Relaxed structures from a DFT study of interstitial Ta in Te (P3121)

They can include metastable forms and reference structures, such as a clean host or a free molecule. Learned potentials proposed many of the starting structures, and made any amorphous part.

A periodic cell (TaTe117, charge -1), relaxed in r2SCAN+rVV10:
118
Lattice="11.1806 11.6192 5.9455 -11.1806 11.6192 -5.9455 -6.7084 11.6192 11.8911" pbc="T T T"
Te -9.985 11.6 -3.965
Te -5.123 8.794 -1.954
Te -9.674 16.51 -1.986
Te -5.035 16.554 -1.993
Te -7.354 12.708 -1.946
Te -7.282 18.738 -0.268
Te -0.706 6.597 -0.053
Te -11.949 18.13 -0.118
Te -5.153 6.671 -0.032
Te -7.32 10.624 0.033
Te -2.818 10.592 0.047
Te -9.556 14.484 0.037
Te -5.071 14.515 0.031
Te -0.597 14.497 0.029
Te -0.605 22.186 0.006
Te -2.856 18.366 0.083
Ta -7.927 20.711 1.495
Te -1.093 3.794 1.948
Te 1.094 7.66 1.906
Te 3.381 11.766 1.894
Te 3.368 3.886 2.007
Te -3.274 7.67 1.961
Te -5.502 11.647 2.001
Te -1.007 11.637 2.013
Te -3.303 15.534 2.044
Te 1.222 15.539 1.994
Te -12.172 15.554 2.01
Te -7.759 15.579 1.989
Te -14.446 19.365 1.961
Te -0.965 19.375 2.004
Te 3.446 19.374 1.996
Te -3.192 23.247 2.05
Te -9.996 19.179 2.167
Te -5.556 19.523 2.428
Te 3.776 8.978 3.59
Te -2.913 4.806 3.893
Te -0.802 8.523 3.857
Te -5.052 8.764 3.941
Te 1.641 12.646 3.942
Te -2.812 12.642 3.975
Te 6.023 12.606 3.972
Te -7.262 12.697 3.992
Te -9.498 16.523 4.04
Te -5.092 16.532 4.042
Te -0.573 16.535 3.982
Te 3.83 16.473 3.956
Te 1.668 20.409 3.975
Te -0.577 24.265 3.971
Te -11.834 20.464 4.07
Te -2.607 20.475 4.058
Te -4.779 24.405 4.105
Te -7.254 20.666 4.315
Te 1.457 10.237 5.763
Te -2.862 10.546 5.935
Te 3.825 14.383 5.936
Te 8.283 14.379 5.897
Te -14.003 22.218 5.947
Te -7.288 10.599 5.952
Te 6.027 10.579 6.034
Te -9.523 14.393 6.001
Te -5.067 14.411 6
Te -0.569 14.434 5.956
Te 1.66 18.316 5.959
Te -11.819 18.357 5.99
Te -2.756 18.366 5.979
Te -0.545 22.204 6.004
Te -9.613 22.264 6.047
Te -2.789 26.011 5.954
Te -7.292 26.087 5.957
Te -7.424 18.23 6.067
Te -4.882 22.345 6.08
Te -1.008 11.534 7.891
Te -5.49 11.608 7.942
Te -7.744 15.467 7.948
Te -3.265 15.483 7.941
Te 1.23 15.467 7.934
Te 5.694 15.456 7.903
Te -5.597 19.334 7.942
Te 3.478 19.35 7.925
Te -9.995 27.102 7.928
Te -5.519 27.156 7.946
Te -10.03 19.372 7.98
Te -0.966 19.375 7.957
Te -12.265 23.277 7.963
Te -7.769 23.282 7.994
Te 1.252 23.285 7.975
Te -3.127 23.355 8.053
Te 3.692 11.777 8.199
Te -7.303 12.646 9.904
Te -2.771 12.653 9.865
Te -9.615 16.489 9.903
Te -5.084 16.497 9.905
Te -0.563 16.523 9.903
Te 3.913 16.515 9.888
Te -7.351 20.362 9.93
Te -2.813 20.41 9.874
Te 1.695 20.414 9.913
Te -5.067 24.376 9.91
Te -0.511 24.369 9.943
Te -7.321 28.18 9.93
Te -2.804 28.222 9.893
Te -5.053 32.035 9.899
Te 1.616 12.646 9.953
Te -9.565 24.294 9.973
Te -2.871 18.301 11.805
Te -5.06 14.418 11.893
Te -0.613 14.459 11.899
Te 1.685 18.323 11.889
Te 6.097 18.327 11.89
Te -0.601 22.218 11.875
Te -5.099 22.284 11.851
Te -2.833 26.142 11.864
Te -5.068 29.955 11.914
Te -1.075 19.379 13.721
Te 3.416 19.386 13.902
Te 1.127 23.194 13.905
Te -1.045 27.1 13.883
Te 1.598 20.385 15.891

A periodic cell (TaTe117, charge -1), relaxed in r2SCAN+rVV10:
118
Lattice="11.1806 11.6192 5.9455 -11.1806 11.6192 -5.9455 -6.7084 11.6192 11.8911" pbc="T T T"
Te -9.858 11.637 -4.029
Te -5.063 8.817 -2
Te -7.234 12.691 -1.999
Te -9.499 16.497 -1.999
Te -5.09 16.6 -1.987
Te -5.055 6.73 -0.017
Te -7.267 10.617 0.023
Te -9.509 14.425 0.001
Te -5.124 14.54 0.012
Te -11.793 18.239 -0.022
Te -7.325 18.348 0.009
Te -2.909 18.422 0.019
Te -0.509 22.218 -0.029
Te -0.584 6.514 0.086
Te -2.892 10.617 0.071
Te -0.882 14.637 0.16
Te -12.287 15.397 1.95
Te -14.468 19.326 1.915
Te -10.014 19.335 1.942
Te 3.492 19.38 1.933
Te -3.248 23.28 1.869
Te -1.036 3.758 2.005
Te 3.498 3.878 1.973
Te -3.259 7.731 1.963
Te 1.228 7.66 1.998
Te -1.052 11.62 2.014
Te 3.436 11.597 2.012
Te -5.471 11.663 2.011
Te -7.76 15.515 1.984
Te -3.351 15.601 2.02
Te 1.104 15.55 2.039
Te -5.587 19.409 2.006
Te -1.043 19.396 1.975
Te -5.036 24.418 3.762
Te -2.833 4.835 3.943
Te -5.042 8.849 3.906
Te 3.892 8.786 3.948
Te 6.139 12.693 3.906
Te -9.589 16.567 3.943
Te 3.898 16.583 3.917
Te -11.802 20.417 3.912
Te -2.794 20.447 3.936
Te 1.701 20.504 3.896
Te -0.481 24.243 3.922
Te -0.572 8.701 3.958
Te -7.283 12.706 3.988
Te -2.82 12.702 3.98
Te 1.638 12.664 3.963
Te -5.179 16.613 4.03
Te -0.622 16.591 4.05
Te -7.429 20.47 3.975
Te -7.258 10.601 5.941
Te -2.799 10.599 5.939
Te 1.646 10.571 5.929
Te 6.118 10.593 5.867
Te 8.377 14.39 5.931
Te -9.545 14.502 5.939
Te 3.879 14.505 5.892
Te -11.758 18.351 5.899
Te 1.681 18.448 5.921
Te -0.341 22.148 5.862
Te -13.938 22.229 5.931
Te -9.573 22.215 5.876
Te -5.104 22.331 5.896
Te -2.887 25.908 5.924
Te -5.063 14.5 5.96
Te -0.523 14.508 5.998
Te -7.373 18.39 5.967
Te -2.865 18.391 5.967
Te -7.232 25.87 6.136
Te -3.145 23.074 7.808
Ta -5.575 24.364 7.804
Te -5.456 11.62 7.915
Te -0.996 11.635 7.908
Te 3.446 11.622 7.887
Te -7.733 15.486 7.926
Te -3.255 15.533 7.925
Te 5.65 15.573 7.889
Te -9.993 19.37 7.903
Te -1.042 19.381 7.934
Te 3.433 19.568 7.861
Te -12.13 23.257 7.909
Te 1.276 23.272 7.915
Te -9.948 27.091 7.946
Te 1.335 15.585 7.954
Te -5.573 19.344 7.956
Te -5.609 27.161 8.046
Te -7.763 22.921 8.238
Te 3.893 16.687 9.738
Te -7.248 12.676 9.882
Te -2.779 12.692 9.882
Te 1.701 12.68 9.889
Te -9.495 16.52 9.934
Te -5.058 16.535 9.912
Te -0.519 16.561 9.908
Te -2.841 20.414 9.922
Te 1.647 20.486 9.875
Te -0.623 24.264 9.862
Te -2.843 28.127 9.881
Te -5.027 32.017 9.871
Te -7.332 20.239 10.042
Te -9.669 24.367 10.077
Te -7.489 28.273 10.08
Te -5.188 24.525 10.408
Te 1.7 18.332 11.845
Te 6.084 18.339 11.757
Te -5 14.451 11.887
Te -0.524 14.47 11.89
Te -2.799 18.299 11.903
Te -0.585 22.197 11.877
Te -5.058 29.968 11.885
Te -5.024 22.076 11.988
Te -2.765 26.135 11.953
Te 3.462 19.352 13.846
Te 1.218 23.249 13.828
Te -1.009 19.346 13.854
Te -0.942 27.166 13.893
Te 1.674 20.453 15.814

A periodic cell (TaTe54, charge -1), relaxed in r2SCAN+rVV10 with forces of up to 0.12 eV/Å left:
55
Lattice="-13.4167 0 0 -6.7084 -11.6192 0 -6.7084 3.8731 11.8911" pbc="T T T"
Te -16.164 -4.981 0.003
Te -9.49 -1.129 0.023
Te -13.836 -8.932 0.095
Te -7.356 -5.112 0.077
Te -11.801 -4.75 0.054
Te -5.116 -1.468 0.12
Te -7.956 -7.739 1.797
Te -16.662 -7.705 1.976
Te -3.279 -0.25 2.042
Te -7.631 -0.053 2.025
Te -12.173 0.127 1.957
Te -12.049 -7.71 2.066
Te -5.47 -3.986 2.112
Te -14.361 -3.822 2.061
Te -9.694 -3.618 2.158
Te -9.562 -6.684 3.814
Te -18.452 -6.675 3.928
Te -14.022 -6.543 3.936
Te -11.629 -2.676 3.939
Te -5.037 0.88 3.927
Te -13.921 1.137 3.898
Te -9.387 1.055 3.922
Te -7.306 -2.893 4.03
Te -16.141 -2.794 4.001
Te -7.555 -5.3 5.834
Te -9.745 -9.058 5.898
Te -18.423 -8.892 5.939
Te -13.988 -8.751 5.905
Te -11.867 -4.978 5.946
Te -16.201 -5.011 5.968
Te -18.589 -1.299 5.969
Te -13.965 -1.077 5.979
Te -9.501 -1.116 5.957
Te -21.205 -7.715 7.818
Te -10.031 -3.887 7.844
Te -16.646 -7.808 7.911
Te -12.165 -7.551 7.86
Te -7.633 0.081 7.92
Te -16.667 0.297 7.857
Te -14.431 -3.798 7.965
Te -12.194 0.021 7.961
Te -18.765 -3.791 8.083
Te -18.441 1.356 9.716
Te -22.833 -6.687 9.847
Te -13.968 -6.519 9.8
Te -20.866 -2.76 9.79
Te -11.711 -2.776 9.843
Te -18.499 -6.987 9.898
Te -16.036 -2.273 9.851
Te -9.415 1.045 9.894
Te -13.923 1.106 9.912
Ta -18.431 -3.263 10.891
Te -16.67 -5.309 11.692
Te -25.161 -4.929 11.88
Te -20.648 2.894 11.879

A periodic cell (TaTe54, charge +2, net moment 1 μB), relaxed in r2SCAN+rVV10:
55
Lattice="-13.4167 0 0 -6.7084 -11.6192 0 -6.7084 3.8731 11.8911" pbc="T T T"
Te -14.057 -8.773 0.01
Te -7.281 -5.028 0.004
Te -9.523 -1.103 0.003
Te -14.567 -3.971 1.803
Te -12.282 -7.665 1.936
Te -3.273 0.306 1.909
Te -16.732 -7.749 1.978
Te -7.87 -7.698 1.953
Te -5.378 -3.892 2.003
Te -9.954 -3.849 1.965
Te -12.204 0.049 1.989
Te -7.716 -0.028 1.969
Ta -16.358 -5.342 3.673
Te -16.161 -2.616 3.719
Te -9.544 -6.649 3.948
Te -11.724 -2.826 3.904
Te -9.446 0.97 3.946
Te -5.041 1.131 3.904
Te -18.601 -6.948 4.003
Te -7.184 -2.89 3.962
Te -13.937 1.035 3.973
Te -13.93 -6.647 4.129
Te -9.505 -1.139 5.922
Te -18.392 -1.035 5.894
Te -9.582 -8.794 5.952
Te -20.696 -4.965 5.965
Te -11.726 -4.879 5.974
Te -14.015 -1.149 5.953
Te -18.502 -9.097 6.093
Te -14.076 -8.903 6.063
Te -16.527 -5.098 6.261
Te -21.2 -7.761 7.941
Te -12.214 -7.718 7.918
Te -9.915 -3.862 7.934
Te -7.726 0.003 7.894
Te -16.647 0.058 7.893
Te -16.721 -7.91 8.014
Te -18.977 -3.786 8.011
Te -14.38 -3.791 7.974
Te -12.202 -0.089 7.967
Te -11.804 -2.831 9.817
Te -18.415 1.067 9.839
Te -9.561 1.103 9.788
Te -22.937 -6.712 9.884
Te -18.515 -6.673 9.897
Te -13.956 -6.59 9.882
Te -20.751 -2.742 9.926
Te -16.209 -2.696 9.871
Te -13.928 0.988 9.937
Te -9.709 -1.14 11.71
Te -11.929 -4.969 11.77
Te -18.436 -1.053 11.846
Te -16.419 -4.83 11.884
Te -11.71 2.88 11.886
Te -7.277 2.926 11.884

A periodic cell (TaTe54, charge +3), relaxed in HSE06:
55
Lattice="-13.4167 0 0 -6.7084 -11.6192 0 -6.7084 3.8731 11.8911" pbc="T T T"
Te -11.796 -4.964 0.048
Te -16.132 -4.83 0.021
Te -5.042 -1.022 0.078
Ta -16.33 -10.146 0.266
Te -9.474 -1.213 0.314
Te -16.831 -7.785 1.989
Te -7.9 -7.773 1.985
Te -5.488 -3.929 1.961
Te -14.429 -3.81 2.02
Te -12.082 0.045 1.993
Te -3.267 0.026 2.022
Te -12.339 -7.796 2.051
Te -10.052 -4.177 2.076
Te -7.907 0.159 2.219
Te -7.19 -2.985 3.929
Te -13.932 1.137 3.928
Te -9.64 -6.856 3.951
Te -14.057 -6.76 3.958
Te -11.688 -2.934 3.96
Te -16.182 -2.797 3.951
Te -4.944 1.018 4.019
Te -18.667 -6.672 4.104
Te -9.699 1.066 4.164
Te -14.093 -8.831 5.941
Te -20.584 -5.024 5.897
Te -11.838 -4.936 5.945
Te -13.949 -0.946 5.901
Te -22.876 -8.922 5.966
Te -16.234 -4.846 5.964
Te -18.419 -1.038 6.011
Te -18.6 -8.744 6.07
Te -9.577 -1.084 6.07
Te -21.056 -7.829 7.843
Te -10.053 -3.717 7.817
Te -12.318 -7.796 7.869
Te -18.911 -3.853 7.927
Te -14.538 -3.802 7.927
Te -12.263 0.094 7.933
Te -16.711 -7.731 7.965
Te -16.682 -0.031 7.984
Te -7.761 0.014 7.996
Te -23.142 -6.545 9.539
Te -20.751 -2.741 9.724
Te -11.692 -2.593 9.724
Te -18.416 -6.786 9.924
Te -13.948 -6.71 9.867
Te -16.27 -2.855 9.897
Te -13.962 1.039 9.932
Te -18.362 1.012 9.959
Te -9.447 1.09 9.959
Te -20.641 -4.908 11.738
Te -11.882 -4.694 11.786
Te -16.285 -4.952 11.889
Te -13.947 -1.062 11.879
Te -20.585 2.918 11.888

A periodic cell (TaTe54, charge +2, net moment 1 μB), relaxed in HSE06:
55
Lattice="-13.4167 0 0 -6.7084 -11.6192 0 -6.7084 3.8731 11.8911" pbc="T T T"
Te -9.56 -8.818 0.001
Te -11.795 -4.985 0.049
Te -16.142 -4.819 0.007
Te -5.035 -1.015 0.067
Ta -16.353 -10.145 0.297
Te -9.471 -1.236 0.312
Te -12.364 -7.804 2.033
Te -7.883 -7.768 1.994
Te -16.789 -7.705 1.969
Te -5.499 -3.914 1.966
Te -14.435 -3.822 2.014
Te -12.092 0.03 1.99
Te -3.261 0.021 2.017
Te -10.05 -4.197 2.076
Te -7.894 0.119 2.2
Te -7.202 -3.003 3.945
Te -13.923 1.135 3.923
Te -9.618 -6.858 3.969
Te -14.043 -6.76 3.975
Te -11.688 -2.951 3.952
Te -16.178 -2.807 3.95
Te -4.939 1.012 4.008
Te -18.606 -6.72 4.072
Te -9.676 1.063 4.133
Te -14.087 -8.848 5.942
Te -20.622 -5.042 5.932
Te -13.937 -0.936 5.901
Te -22.883 -8.894 6.01
Te -18.553 -8.77 6.04
Te -16.234 -4.859 5.959
Te -11.806 -4.93 5.956
Te -9.578 -1.079 6.05
Te -18.42 -1.043 6.001
Te -10.033 -3.674 7.816
Te -21.161 -7.777 7.945
Te -12.33 -7.812 7.87
Te -16.709 -7.738 7.94
Te -18.94 -3.872 7.928
Te -14.532 -3.81 7.921
Te -12.252 0.121 7.922
Te -16.692 -0.034 7.983
Te -7.779 0.014 7.98
Te -23.223 -6.519 9.571
Te -11.705 -2.57 9.717
Te -20.746 -2.767 9.76
Te -18.407 -6.776 9.91
Te -13.945 -6.708 9.871
Te -16.253 -2.861 9.896
Te -13.965 1.073 9.917
Te -9.455 1.099 9.934
Te -18.377 0.995 9.957
Te -20.641 -4.949 11.735
Te -11.857 -4.646 11.801
Te -13.943 -1.036 11.875
Te -20.592 2.912 11.884

A periodic cell (TaTe54, charge +1), relaxed in HSE06:
55
Lattice="-13.4167 0 0 -6.7084 -11.6192 0 -6.7084 3.8731 11.8911" pbc="T T T"
Te -14.027 -8.674 0.009
Te -9.726 -8.671 0.014
Te -7.248 -5.072 0.031
Te -9.501 -1.03 0.011
Te -4.975 -0.989 0.034
Te -14.681 -3.99 1.802
Te -3.312 0.326 1.927
Te -16.766 -7.805 1.982
Te -7.932 -7.745 1.979
Te -12.38 -7.589 2.014
Te -5.364 -3.922 2.034
Te -9.97 -3.833 1.981
Te -12.281 0.042 1.985
Te -7.756 0.014 1.973
Ta -16.544 -5.381 3.584
Te -16.178 -2.622 3.693
Te -18.67 -7.076 3.934
Te -11.718 -2.831 3.906
Te -9.466 0.985 3.941
Te -5.039 1.108 3.932
Te -9.543 -6.678 3.986
Te -7.13 -2.953 3.999
Te -13.968 0.938 3.998
Te -14.003 -6.523 4.122
Te -9.479 -1.069 5.915
Te -18.363 -0.993 5.911
Te -9.576 -8.754 5.986
Te -14.077 -8.734 6.021
Te -20.644 -4.949 5.99
Te -11.715 -4.821 5.962
Te -14.049 -1.238 5.974
Te -18.544 -9.137 6.09
Te -16.628 -5.153 6.137
Te -12.304 -7.657 7.933
Te -9.931 -3.847 7.927
Te -7.783 0.047 7.879
Te -16.662 0.053 7.912
Te -16.794 -7.942 7.996
Te -21.233 -7.776 7.966
Te -18.948 -3.807 8.021
Te -14.423 -3.834 8.003
Te -12.238 -0.148 7.962
Te -11.773 -2.85 9.792
Te -9.562 1.07 9.78
Te -18.508 -6.776 9.906
Te -22.93 -6.718 9.899
Te -14.011 -6.555 9.878
Te -20.686 -2.745 9.916
Te -16.154 -2.739 9.893
Te -18.388 1.049 9.855
Te -13.891 0.874 9.963
Te -11.929 -4.928 11.749
Te -9.743 -1.153 11.659
Te -18.387 -0.985 11.868
Te -7.291 2.971 11.877

A periodic cell (TaTe54, net moment 1 μB), relaxed in HSE06:
55
Lattice="-13.4167 0 0 -6.7084 -11.6192 0 -6.7084 3.8731 11.8911" pbc="T T T"
Te -9.546 -8.775 0.026
Te -16.194 -4.925 0.041
Te -11.736 -5.126 0.131
Te -5.063 -0.971 0.068
Te -9.614 -1.201 0.241
Ta -16.646 -10.098 0.26
Te -12.143 0.069 1.947
Te -7.666 -7.754 1.99
Te -5.524 -3.878 1.975
Te -14.472 -3.845 2.008
Te -3.286 0.052 2.022
Te -16.363 -7.781 2.054
Te -9.948 -4.158 2.074
Te -8.003 0.16 2.113
Te -11.974 -7.739 2.232
Te -18.355 -6.831 3.817
Te -16.198 -2.827 3.943
Te -13.944 1.178 3.9
Te -9.331 -6.757 4.019
Te -13.714 -6.711 4.045
Te -11.639 -3.021 3.962
Te -7.213 -2.982 3.972
Te -4.962 1.052 4.004
Te -9.706 1.124 4.113
Te -14.092 -8.838 5.925
Te -16.283 -4.903 5.924
Te -13.931 -0.874 5.896
Te -22.838 -8.81 6.036
Te -18.55 -8.708 5.963
Te -20.674 -5.061 5.952
Te -11.751 -4.986 5.971
Te -18.437 -1.041 5.998
Te -9.575 -1.039 6.04
Te -12.407 -7.838 7.94
Te -16.736 -7.722 7.944
Te -14.561 -3.852 7.894
Te -9.975 -3.614 7.863
Te -12.264 0.202 7.911
Te -21.138 -7.695 7.993
Te -18.975 -3.911 7.962
Te -16.715 -0.027 7.98
Te -7.816 0.039 7.979
Te -23.325 -6.463 9.523
Te -11.732 -2.587 9.706
Te -14.202 -6.837 9.837
Te -18.462 -6.705 9.927
Te -20.737 -2.899 9.861
Te -16.216 -2.867 9.899
Te -13.986 1.127 9.904
Te -18.405 0.88 9.991
Te -9.513 1.028 9.953
Te -12.111 -4.809 11.541
Te -20.827 -4.967 11.837
Te -13.955 -1.006 11.875
Te -7.305 2.845 11.863

A periodic cell (TaTe54, charge +1, net moment 2 μB), relaxed in HSE06:
55
Lattice="-13.4167 0 0 -6.7084 -11.6192 0 -6.7084 3.8731 11.8911" pbc="T T T"
Te -7.227 -5.02 0.025
Te -9.507 -1.052 0.003
Te -4.975 -0.95 0.039
Te -0.571 -0.889 0.013
Te -12.208 -7.651 1.826
Te -14.664 -3.983 1.859
Te -10.021 -3.883 1.943
Te -3.314 0.37 1.915
Te -16.701 -7.801 1.999
Te -7.839 -7.712 1.95
Te -5.39 -3.897 2.024
Te -12.242 0.045 2
Te -7.767 -0.016 1.982
Ta -16.494 -5.263 3.725
Te -16.219 -2.555 3.713
Te -9.54 -6.702 3.931
Te -11.751 -2.902 3.888
Te -5.067 1.216 3.881
Te -18.587 -6.995 4.04
Te -7.189 -2.937 3.969
Te -9.461 0.932 3.97
Te -13.94 1.029 3.974
Te -14.108 -6.707 4.071
Te -11.812 -4.944 5.913
Te -9.513 -1.154 5.926
Te -14.03 -1.105 5.925
Te -4.973 -0.924 5.868
Te -9.562 -8.759 5.955
Te -20.696 -4.95 5.964
Te -14.093 -8.762 6.088
Te -18.472 -9.095 6.162
Te -16.585 -5.066 6.311
Te -10.031 -3.921 7.878
Te -14.454 -3.815 7.918
Te -7.798 -0.068 7.895
Te -16.705 0.073 7.893
Te -21.244 -7.765 7.955
Te -12.297 -7.667 7.956
Te -19.046 -3.808 8.001
Te -12.254 -0.128 7.952
Te -16.753 -7.95 8.052
Te -11.784 -2.883 9.803
Te -16.177 -2.74 9.845
Te -9.545 0.984 9.81
Te -18.426 1.05 9.842
Te -22.945 -6.726 9.895
Te -18.508 -6.733 9.916
Te -13.988 -6.588 9.919
Te -20.804 -2.77 9.896
Te -13.905 0.93 9.947
Te -9.695 -1.144 11.736
Te -16.291 -4.813 11.843
Te -18.436 -1.047 11.827
Te -11.804 -4.89 11.865
Te -20.706 -4.841 11.888

A periodic cell (TaTe54, charge +3), relaxed in DD-RSH-CAM:
55
Lattice="-13.4167 0 0 -6.7084 -11.6192 0 -6.7084 3.8731 11.8911" pbc="T T T"
Te -9.583 -8.843 0.013
Te -16.144 -4.831 0.007
Te -11.808 -4.988 0.061
Te -5.052 -1.038 0.063
Ta -16.337 -10.151 0.282
Te -9.519 -1.238 0.286
Te -16.791 -7.788 2.018
Te -7.877 -7.772 2.015
Te -5.476 -3.918 1.975
Te -14.41 -3.799 2.012
Te -3.245 0.029 2.025
Te -12.064 0.056 1.98
Te -12.305 -7.786 2.05
Te -10.031 -4.163 2.091
Te -7.854 0.134 2.179
Te -7.203 -2.951 3.942
Te -16.187 -2.771 3.947
Te -13.962 1.147 3.936
Te -9.666 -6.815 3.956
Te -14.048 -6.728 3.956
Te -11.706 -2.921 3.982
Te -4.967 1.041 4.017
Te -18.671 -6.643 4.094
Te -9.683 1.066 4.136
Te -14.105 -8.856 5.937
Te -20.604 -5.048 5.904
Te -13.982 -0.989 5.898
Te -22.903 -8.953 5.959
Te -18.601 -8.786 6.033
Te -11.851 -4.982 5.954
Te -16.251 -4.878 5.974
Te -18.435 -1.069 6.014
Te -9.602 -1.123 6.068
Te -21.023 -7.844 7.823
Te -12.29 -7.792 7.877
Te -18.891 -3.844 7.939
Te -14.512 -3.813 7.927
Te -10.03 -3.716 7.863
Te -12.236 0.088 7.913
Te -16.677 -7.736 7.955
Te -16.668 -0.026 7.982
Te -7.73 0.032 7.984
Te -23.128 -6.539 9.543
Te -20.749 -2.698 9.741
Te -11.723 -2.57 9.763
Te -18.415 -6.758 9.905
Te -13.963 -6.685 9.882
Te -16.279 -2.833 9.892
Te -13.966 1.074 9.905
Te -9.459 1.127 9.938
Te -18.386 1.035 9.954
Te -20.647 -4.926 11.736
Te -11.891 -4.718 11.805
Te -13.957 -1.066 11.869
Te -20.61 2.879 11.884

A periodic cell (TaTe54, charge +2, net moment 1 μB), relaxed in DD-RSH-CAM:
55
Lattice="-13.4167 0 0 -6.7084 -11.6192 0 -6.7084 3.8731 11.8911" pbc="T T T"
Te -9.565 -8.84 0.015
Te -5.046 -1.035 0.05
Te -11.806 -5.01 0.062
Ta -16.369 -10.148 0.312
Te -9.504 -1.256 0.273
Te -12.323 -7.794 2.034
Te -7.859 -7.766 2.022
Te -16.766 -7.723 1.994
Te -5.485 -3.906 1.977
Te -14.417 -3.811 2.005
Te -12.071 0.043 1.975
Te -3.242 0.024 2.02
Te -10.027 -4.175 2.089
Te -7.858 0.108 2.173
Te -16.184 -2.777 3.944
Te -13.946 1.144 3.928
Te -9.648 -6.815 3.968
Te -14.031 -6.726 3.971
Te -7.206 -2.962 3.952
Te -11.703 -2.938 3.977
Te -4.96 1.036 4.006
Te -18.636 -6.676 4.088
Te -9.681 1.067 4.122
Te -14.097 -8.87 5.944
Te -20.631 -5.065 5.937
Te -13.972 -0.982 5.896
Te -22.899 -8.934 5.982
Te -18.564 -8.811 6.017
Te -11.834 -4.983 5.96
Te -16.249 -4.892 5.971
Te -18.431 -1.072 6.006
Te -9.591 -1.128 6.058
Te -21.097 -7.796 7.894
Te -12.3 -7.801 7.882
Te -16.677 -7.739 7.937
Te -18.907 -3.858 7.944
Te -14.508 -3.816 7.922
Te -10.01 -3.686 7.861
Te -12.221 0.108 7.902
Te -16.674 -0.025 7.983
Te -7.74 0.03 7.976
Te -23.19 -6.512 9.576
Te -20.741 -2.717 9.77
Te -11.736 -2.55 9.753
Te -18.417 -6.75 9.893
Te -13.966 -6.682 9.884
Te -16.264 -2.838 9.892
Te -13.969 1.116 9.89
Te -9.466 1.13 9.918
Te -18.397 1.022 9.952
Te -20.657 -4.966 11.731
Te -11.884 -4.679 11.818
Te -22.863 -0.964 11.887
Te -13.956 -1.039 11.864
Te -20.619 2.873 11.88

A periodic cell (TaTe54, charge +1), relaxed in DD-RSH-CAM:
55
Lattice="-13.4167 0 0 -6.7084 -11.6192 0 -6.7084 3.8731 11.8911" pbc="T T T"
Te -14.017 -8.718 0.015
Te -9.762 -8.723 0.031
Te -7.295 -5.094 0.006
Te -9.523 -1.055 0.014
Te -5.01 -1.01 0.007
Te -14.644 -3.963 1.821
Te -3.285 0.3 1.921
Te -16.732 -7.773 1.963
Te -7.912 -7.738 1.968
Te -12.301 -7.609 2.001
Te -5.353 -3.905 2.036
Te -9.951 -3.831 1.987
Te -12.266 0.045 1.974
Te -7.745 0.017 1.978
Ta -16.541 -5.371 3.579
Te -16.167 -2.608 3.732
Te -18.683 -7.05 3.934
Te -11.719 -2.812 3.919
Te -9.481 1 3.946
Te -5.035 1.122 3.927
Te -9.552 -6.652 3.977
Te -7.148 -2.929 4.005
Te -13.976 0.954 3.992
Te -13.996 -6.535 4.108
Te -9.5 -1.09 5.928
Te -18.388 -1.016 5.917
Te -14.081 -8.779 6.019
Te -9.59 -8.775 5.979
Te -20.679 -4.973 5.979
Te -11.741 -4.85 5.971
Te -14.056 -1.266 5.973
Te -18.579 -9.162 6.063
Te -16.636 -5.155 6.155
Te -12.257 -7.667 7.921
Te -9.904 -3.847 7.932
Te -16.639 0.055 7.912
Te -7.75 0.053 7.892
Te -16.757 -7.926 7.983
Te -21.217 -7.758 7.96
Te -18.934 -3.793 8.029
Te -14.4 -3.815 8.014
Te -12.195 -0.111 7.976
Te -11.78 -2.826 9.796
Te -9.559 1.131 9.778
Te -22.943 -6.694 9.897
Te -18.518 -6.745 9.897
Te -14.009 -6.566 9.867
Te -20.69 -2.736 9.933
Te -16.188 -2.721 9.903
Te -18.387 1.066 9.86
Te -13.915 0.909 9.955
Te -11.96 -4.965 11.748
Te -9.748 -1.167 11.676
Te -18.411 -1.015 11.875
Te -7.319 2.925 11.861

A periodic cell (TaTe54, net moment 1 μB), relaxed in DD-RSH-CAM:
55
Lattice="-13.4167 0 0 -6.7084 -11.6192 0 -6.7084 3.8731 11.8911" pbc="T T T"
Te -9.569 -8.799 0.033
Te -16.203 -4.919 0.023
Te -5.078 -0.997 0.041
Te -11.733 -5.149 0.152
Te -9.636 -1.24 0.217
Ta -16.682 -10.121 0.272
Te -16.376 -7.77 2.041
Te -7.643 -7.739 2.021
Te -5.495 -3.872 1.978
Te -14.447 -3.825 2.001
Te -12.129 0.039 1.952
Te -3.271 0.055 2.008
Te -9.915 -4.147 2.106
Te -7.973 0.151 2.081
Te -11.935 -7.734 2.227
Te -18.372 -6.8 3.835
Te -16.202 -2.799 3.94
Te -13.965 1.199 3.903
Te -13.739 -6.706 4.036
Te -9.358 -6.722 4.03
Te -11.653 -3 3.981
Te -7.206 -2.961 3.979
Te -4.968 1.065 3.998
Te -9.684 1.122 4.099
Te -14.094 -8.865 5.944
Te -20.684 -5.097 5.944
Te -16.291 -4.927 5.927
Te -13.97 -0.914 5.883
Te -22.863 -8.854 6.026
Te -18.544 -8.752 5.966
Te -11.8 -5.028 5.963
Te -18.451 -1.077 5.999
Te -9.579 -1.086 6.048
Te -12.37 -7.794 7.942
Te -21.069 -7.728 7.944
Te -16.692 -7.709 7.945
Te -14.545 -3.841 7.905
Te -9.976 -3.634 7.89
Te -12.235 0.184 7.895
Te -18.94 -3.905 7.968
Te -16.688 -0.026 7.983
Te -7.771 0.046 7.973
Te -23.295 -6.468 9.53
Te -11.761 -2.558 9.725
Te -14.217 -6.77 9.841
Te -18.487 -6.678 9.911
Te -20.729 -2.865 9.864
Te -16.226 -2.849 9.911
Te -9.519 1.071 9.926
Te -13.981 1.16 9.886
Te -18.409 0.909 9.989
Te -12.144 -4.805 11.585
Te -7.343 2.827 11.847
Te -20.858 -4.974 11.855
Te -13.97 -1.009 11.876
